Relaxed structures: Sr2TaSnO6

In Sr2TaSnO6, every Sr atom was replaced by Ca, Ba or Pb. Each began in the structure of Sr2TaSnO6, and the atoms and the lattice relaxed within its symmetry.

Ca2TaSnO6 (P4/mmm), unstable to distortion according to a learned potential, relaxed in LDA (VASP):
{"group": "P4/mmm", "cell": {"a": 5.642, "c": 3.975}, "sites": [["Ca", "2e", 0, 0.5, 0.5], ["O", "1b", 0, 0, 0.5], ["O", "1d", 0.5, 0.5, 0.5], ["O", "4j", 0.2514, 0.2514, 0], ["Sn", "1a", 0, 0, 0], ["Ta", "1c", 0.5, 0.5, 0]]}

Ba2TaSnO6 (P4/mmm), unstable to distortion according to a learned potential, relaxed in LDA (VASP):
{"group": "P4/mmm", "cell": {"a": 5.943, "c": 4.099}, "sites": [["Ba", "2e", 0, 0.5, 0.5], ["O", "1b", 0, 0, 0.5], ["O", "1d", 0.5, 0.5, 0.5], ["O", "4j", 0.2671, 0.2671, 0], ["Sn", "1a", 0, 0, 0], ["Ta", "1c", 0.5, 0.5, 0]]}

Pb2TaSnO6 (P4/mmm), unstable to distortion according to a learned potential, relaxed in LDA (VASP):
{"group": "P4/mmm", "cell": {"a": 5.731, "c": 4.041}, "sites": [["O", "1b", 0, 0, 0.5], ["O", "1d", 0.5, 0.5, 0.5], ["O", "4j", 0.2563, 0.2563, 0], ["Pb", "2e", 0, 0.5, 0.5], ["Sn", "1a", 0, 0, 0], ["Ta", "1c", 0.5, 0.5, 0]]}

Ba2TaSnO6 (P4/mmm), held on the lattice of Sr2TaSnO6, relaxed in LDA (VASP):
{"group": "P4/mmm", "cell": {"a": 5.736, "c": 4.024}, "sites": [["Ba", "2e", 0, 0.5, 0.5], ["O", "1b", 0, 0, 0.5], ["O", "1d", 0.5, 0.5, 0.5], ["O", "4j", 0.2546, 0.2546, 0], ["Sn", "1a", 0, 0, 0], ["Ta", "1c", 0.5, 0.5, 0]]}
